Relaxed structures: Zn3Sn2O7

One point defect at a time was put into Zn3Sn2O7: Sn vacancy; H interstitial. The perfect cell has 48 atoms. Its lattice was held, and the atoms relaxed.

Zn3Sn2O7 (Cmc21), relaxed in r2SCAN:
{"group": "Cmc2_1", "cell": {"a": 18.787, "b": 5.326, "c": 5.311}, "sites": [["O", "4a", 0, 0.1204, 0.8782], ["O", "8b", 0.0745, 0.4185, 0.301], ["O", "8b", 0.1358, 0.0827, 0.6465], ["O", "8b", 0.2056, 0.3692, 0.064], ["Sn", "8b", 0.1038, 0.2473, 0.973], ["Zn", "4a", 0, 0.2463, 0.5024], ["Zn", "8b", 0.2045, 0.2764, 0.4359]]}

Zn3Sn2O7 (Cmc21), relaxed in r2SCAN+D3(BJ)-ATM:
{"group": "Cmc2_1", "cell": {"a": 18.741, "b": 5.315, "c": 5.303}, "sites": [["O", "4a", 0, 0.1201, 0.8782], ["O", "8b", 0.0744, 0.4185, 0.3012], ["O", "8b", 0.1359, 0.0825, 0.6467], ["O", "8b", 0.2057, 0.3697, 0.0639], ["Sn", "8b", 0.1038, 0.2473, 0.9731], ["Zn", "4a", 0, 0.2466, 0.5034], ["Zn", "8b", 0.2045, 0.276, 0.4351]]}

A neutral Sn vacancy in Zn3Sn2O7 (Cmc21), 48-atom cell, spin-polarized, relaxed in r2SCAN:
47
Lattice="0 5.3262 -5.311 0 5.3262 5.311 9.3937 -2.6631 0" pbc="T T T"
O 2.535 4.833 -4.408
O 0.016 4.642 -3.295
Zn 5.418 4.121 -3.04
Sn 7.47 1.343 -2.858
Sn 1.891 3.953 -2.686
Zn 9.199 3.979 -2.615
O 5.491 6.019 -2.351
O 3.825 3.319 -2.241
O 6.947 3.185 -2.052
O 2.493 5.803 -1.857
O 8.103 5.645 -1.251
O 8.053 0.422 -1.15
O 1.524 3.221 -0.779
O 1.544 8.564 -0.719
O 0.017 5.971 -0.636
Zn 5.377 1.146 -0.407
Zn 5.518 6.564 -0.376
Sn 7.391 -1.313 -0.231
Zn 3.795 3.851 -0.247
Sn 7.429 3.949 -0.21
Sn 1.936 1.298 -0.096
Sn 1.89 6.658 -0.06
Zn 9.249 6.752 -0.092
Zn 9.329 1.306 0.116
O 5.559 4.673 0.249
O 5.464 -0.744 0.297
O 3.859 7.373 0.304
O 3.823 2.006 0.467
O 6.698 2.213 0.65
O 7.001 7.477 0.612
O 2.89 5.176 0.898
O 8.051 -0.383 1.418
O 8.018 4.884 1.509
O 1.452 1.948 1.83
O 9.2 2.022 1.905
O 1.521 7.399 1.863
Zn 5.643 4.221 2.198
Zn 3.703 6.666 2.286
Sn 7.376 1.333 2.393
Zn 3.75 1.541 2.368
Zn 9.347 3.802 2.601
O 5.56 6.083 2.919
O 4.168 3.309 3.079
O 6.834 3.115 3.349
O 2.94 5.689 3.773
O 0.02 6.004 4.624
Zn 3.574 4.031 4.763

A neutral Sn vacancy in Zn3Sn2O7 (Cmc21), 48-atom cell, spin-polarized, relaxed in PBEsol:
47
Lattice="0 5.3395 -5.3055 0 5.3395 5.3055 9.4024 -2.6698 0" pbc="T T T"
O 2.69 4.924 -4.288
O 0.034 4.719 -3.31
Zn 5.339 4.173 -3.057
Sn 7.48 1.375 -2.937
Sn 1.878 3.976 -2.666
Zn 9.259 4.103 -2.613
O 5.476 6.065 -2.366
O 3.843 3.26 -2.22
O 6.969 3.252 -2.187
O 2.708 5.615 -1.566
O 8.22 0.284 -1.357
O 8.152 5.602 -1.41
O 1.551 3.253 -0.721
O 9.399 3.252 -0.675
O 1.542 8.457 -0.696
Zn 5.213 1.107 -0.412
Zn 5.421 6.572 -0.406
Sn 7.413 -1.343 -0.276
Sn 7.393 3.946 -0.282
Zn 3.668 3.969 -0.244
Zn 9.283 6.649 -0.136
Sn 1.9 1.319 -0.012
Zn 9.275 1.269 0.079
Sn 1.835 6.624 0.054
O 5.534 -0.731 0.311
O 5.529 4.666 0.276
O 3.853 7.407 0.412
O 6.752 2.109 0.465
O 7 7.461 0.48
O 3.831 2.127 0.552
O 2.873 5.193 1.119
O 8.221 -0.279 1.26
O 8.165 5.045 1.265
O 9.159 2.149 1.829
O 1.554 1.896 1.892
O 1.508 7.383 1.996
Zn 5.458 4.223 2.248
Sn 7.341 1.359 2.324
Zn 3.695 6.696 2.309
Zn 3.502 1.59 2.451
Zn 9.188 3.936 2.629
O 5.599 6.095 2.904
O 4.186 3.212 3.244
O 6.978 3.243 3.164
O 3.166 5.787 3.958
O 0.06 5.93 4.616
Zn 3.413 3.945 4.801

A neutral Sn vacancy in Zn3Sn2O7 (Cmc21), 48-atom cell, spin-polarized, relaxed in r2SCAN+D3(BJ)-ATM:
47
Lattice="0 5.3155 -5.3031 0 5.3155 5.3031 9.3706 -2.6577 0" pbc="T T T"
O 2.543 4.836 -4.39
O 0.019 4.638 -3.292
Zn 5.4 4.11 -3.04
Sn 7.451 1.342 -2.858
Sn 1.887 3.945 -2.68
Zn 9.183 3.978 -2.609
O 5.473 6.007 -2.352
O 3.817 3.303 -2.237
O 6.927 3.18 -2.055
O 2.499 5.779 -1.837
O 8.087 5.63 -1.254
O 8.038 0.419 -1.155
O 1.521 3.217 -0.774
O 1.542 8.542 -0.72
O 0.017 5.954 -0.636
Zn 5.36 1.146 -0.413
Zn 5.5 6.555 -0.382
Sn 7.372 -1.31 -0.234
Zn 3.778 3.851 -0.247
Sn 7.41 3.941 -0.213
Sn 1.931 1.298 -0.092
Sn 1.884 6.641 -0.053
Zn 9.23 6.734 -0.091
Zn 9.305 1.301 0.121
O 5.543 4.666 0.246
O 5.448 -0.742 0.293
O 3.849 7.367 0.306
O 3.818 2.009 0.465
O 6.683 2.206 0.644
O 6.983 7.461 0.605
O 2.879 5.163 0.914
O 8.038 -0.38 1.41
O 8.003 4.878 1.5
O 1.461 1.949 1.835
O 9.183 2.017 1.907
O 1.515 7.385 1.865
Zn 5.62 4.21 2.19
Zn 3.692 6.647 2.28
Sn 7.357 1.33 2.388
Zn 3.729 1.536 2.362
Zn 9.319 3.796 2.602
O 5.545 6.069 2.911
O 4.151 3.301 3.077
O 6.817 3.111 3.338
O 2.935 5.675 3.772
O 0.022 5.991 4.619
Zn 3.558 4.018 4.761

A neutral H interstitial in Zn3Sn2O7 (Cmc21), 48-atom cell, relaxed in r2SCAN:
49
Lattice="0 5.3262 -5.311 0 5.3262 5.311 9.3937 -2.6631 0" pbc="T T T"
O 2.541 4.81 -4.659
O 8.035 4.764 -3.513
O 0.039 4.705 -3.293
Zn 5.432 4.152 -2.985
Sn 1.981 3.991 -2.859
H 7.576 4.129 -2.839
Sn 7.519 1.35 -2.725
Zn 0.39 6.617 -2.571
O 3.85 3.342 -2.273
O 5.569 6.007 -2.299
O 5.588 0.725 -2.247
O 2.481 5.843 -2.029
O 6.913 3.208 -1.894
O 1.332 2.996 -1.217
O 1.352 8.315 -1.216
O 7.97 0.469 -0.89
O 7.97 5.815 -0.944
O 0.043 5.943 -0.616
Zn 3.946 9.153 -0.367
Zn 5.631 1.157 -0.277
Zn 3.947 3.805 -0.302
Zn 5.656 6.514 -0.311
Sn 1.998 1.297 -0.208
Sn 2.021 6.629 -0.17
Sn 7.498 -1.394 -0.114
Sn 7.517 3.982 -0.072
Zn 0.138 3.997 0.009
Zn 0.114 9.301 0.016
O 3.898 1.924 0.34
O 3.916 7.273 0.339
O 5.586 -0.712 0.398
O 5.578 4.636 0.374
O 2.539 4.821 0.652
O 6.833 2.25 0.852
O 6.845 7.573 0.882
O 1.354 2.343 1.411
O 1.35 7.623 1.451
O 7.98 4.844 1.74
O 0.014 4.693 2.013
Zn 3.94 1.515 2.315
Zn 5.622 4.172 2.336
Zn 3.952 6.798 2.306
Sn 1.988 4.027 2.459
Sn 7.49 1.407 2.587
Zn 0.123 6.664 2.683
O 3.893 3.394 2.979
O 2.536 5.822 3.303
O 6.762 3.073 3.531
O 0.024 5.929 4.66

A neutral H interstitial in Zn3Sn2O7 (Cmc21), 48-atom cell, relaxed in PBEsol:
49
Lattice="0 5.3395 -5.3055 0 5.3395 5.3055 9.4024 -2.6698 0" pbc="T T T"
O 2.532 4.796 -4.715
O 8.04 4.769 -3.465
O 0.037 4.74 -3.298
Zn 5.433 4.169 -2.973
Sn 1.984 4.01 -2.881
H 7.56 4.103 -2.76
Sn 7.539 1.356 -2.699
Zn 0.397 6.661 -2.592
O 3.849 3.352 -2.262
O 5.577 6.017 -2.283
O 5.595 0.73 -2.219
O 2.483 5.881 -2.085
O 6.919 3.234 -1.877
O 1.275 2.956 -1.292
O 1.321 8.301 -1.285
O 7.967 5.849 -0.886
O 7.953 0.49 -0.835
O 0.044 5.936 -0.629
Zn 3.978 9.154 -0.369
Zn 5.66 1.145 -0.252
Zn 3.987 3.801 -0.293
Zn 5.687 6.53 -0.301
Sn 2.009 1.295 -0.233
Sn 2.024 6.638 -0.197
Sn 7.522 -1.407 -0.082
Zn 0.164 3.985 0.01
Sn 7.542 3.99 -0.042
Zn 0.155 9.302 0.016
O 3.907 1.921 0.342
O 3.921 7.278 0.341
O 5.587 -0.716 0.414
O 5.587 4.656 0.393
O 2.523 4.801 0.585
O 6.806 2.275 0.889
O 6.813 7.606 0.928
O 1.316 2.387 1.341
O 1.289 7.695 1.366
O 7.961 4.828 1.803
O 0.017 4.729 2.003
Zn 3.975 1.539 2.316
Zn 3.99 6.828 2.3
Sn 1.997 4.044 2.429
Zn 5.666 4.188 2.355
Sn 7.514 1.409 2.605
Zn 0.158 6.703 2.686
O 3.906 3.418 2.974
O 2.517 5.874 3.228
O 6.738 3.054 3.577
O 0.029 5.92 4.654

A neutral H interstitial in Zn3Sn2O7 (Cmc21), 48-atom cell, relaxed in r2SCAN+D3(BJ)-ATM:
49
Lattice="0 5.3155 -5.3031 0 5.3155 5.3031 9.3706 -2.6577 0" pbc="T T T"
O 2.531 4.796 -4.664
O 8.014 4.754 -3.497
O 0.037 4.702 -3.285
Zn 5.421 4.137 -2.983
Sn 1.977 3.985 -2.861
H 7.555 4.118 -2.821
Sn 7.503 1.348 -2.713
Zn 0.389 6.611 -2.568
O 3.839 3.331 -2.271
O 5.557 5.989 -2.294
O 5.573 0.721 -2.239
O 2.477 5.835 -2.037
O 6.893 3.201 -1.882
O 1.315 2.978 -1.233
O 1.343 8.291 -1.23
O 7.945 0.472 -0.875
O 7.95 5.807 -0.93
O 0.043 5.926 -0.614
Zn 3.943 9.135 -0.373
Zn 5.622 1.156 -0.275
Zn 3.946 3.798 -0.306
Zn 5.648 6.506 -0.313
Sn 1.995 1.293 -0.214
Sn 2.017 6.615 -0.177
Sn 7.483 -1.393 -0.106
Sn 7.502 3.974 -0.064
Zn 0.145 3.982 0.014
Zn 0.125 9.275 0.022
O 3.889 1.921 0.338
O 3.907 7.259 0.336
O 5.571 -0.708 0.4
O 5.564 4.632 0.375
O 2.529 4.806 0.637
O 6.808 2.252 0.863
O 6.82 7.563 0.895
O 1.341 2.347 1.393
O 1.333 7.621 1.429
O 7.954 4.829 1.752
O 0.014 4.69 2.012
Zn 3.938 1.512 2.307
Zn 5.617 4.161 2.332
Zn 3.949 6.782 2.296
Sn 1.984 4.02 2.449
Sn 7.475 1.404 2.59
Zn 0.132 6.658 2.685
O 3.886 3.388 2.97
O 2.524 5.817 3.283
O 6.736 3.059 3.54
O 0.024 5.91 4.657
